Computed properties of Y6Zn3Al2Ga (Immm)

Y6Zn3Al2Ga was modelled from Y2ZnAl (Fm-3m) by replacing 33.3% of the Al by Ga in an ordered pattern.

How was it computed?
r2SCAN: meta-GGA DFT, gave the structure
HSE06: hybrid DFT, relaxed for itself
PBEsol: plane-wave DFT, relaxed for itself
SevenNet-l3i5: machine-learned potential, relaxed for itself

Computing times, on virtual CPUs of a shared AMD EPYC server
Method | k-points | One run
r2SCAN | 7×7×7 | 2.8 min on 1 CPU
PBEsol | 7×7×7 | 64 s on 1 CPU
r2SCAN (second run) | 7×7×7 | 1.7 min on 1 CPU
HSE06 | 7×7×7 | 2.4 min on 16 CPUs
SevenNet-l3i5 | n/a | under 1 s on 1 CPU
One run is the wall time to compute the 12-atom cell from scratch, at fixed geometry with those k-points, plus any analysis of its bands, orbitals and charges, which differs between methods.

HSE06 tends to make a metal's bands too wide and its moments too large, so a GGA is often nearer to measurement. The density of states is a broadened average over interpolated bands, and can be 20% or more from the value at the Fermi level itself.

What does the calculation predict?
Property | r2SCAN | HSE06 | PBEsol | SevenNet-l3i5
Formation energy (eV/atom) | −0.487 | −0.502 | −0.447 | −0.449
Volume per atom (Å³) | 22.95 | 23.11 | 22.20 | 23.26
Bulk modulus (GPa) | n/a | n/a | 69 | 64
Density of states within 0.4 eV of E_F (states/eV per atom) | 0.56 | 0.46 | 0.64 | n/a
Shear modulus (GPa) | n/a | n/a | 42 | 21
Debye temperature from elasticity (K) | n/a | n/a | 332 | 240

It has no band gap in r2SCAN, and the states at the Fermi level are mainly Y d. It has none in HSE06 either.

What is known of its stability?
At 0 K, r2SCAN finds no imaginary vibration at the zone centre.

Where are the atoms?
The crystal is orthorhombic (Immm). Its primitive cell in fractional coordinates:
a, b, c = 5.053, 7.175, 8.773 Å; α, β, γ = 114.14°, 73.26°, 90°
Ga 0.3333 0.1667 0.3333
Al 0.6664 0.8336 0.6672
Al 0.0003 0.4997 0.9995
Zn 0.0061 0.9939 0.9879
Zn 0.3333 0.6667 0.3333
Zn 0.6606 0.3394 0.6788
Y 0.1683 0.5798 0.6634
Y 0.4984 0.2498 0.0033
Y 0.8333 0.9196 0.3333
Y 0.4984 0.7535 0.0033
Y 0.8333 0.4137 0.3333
Y 0.1683 0.0836 0.6634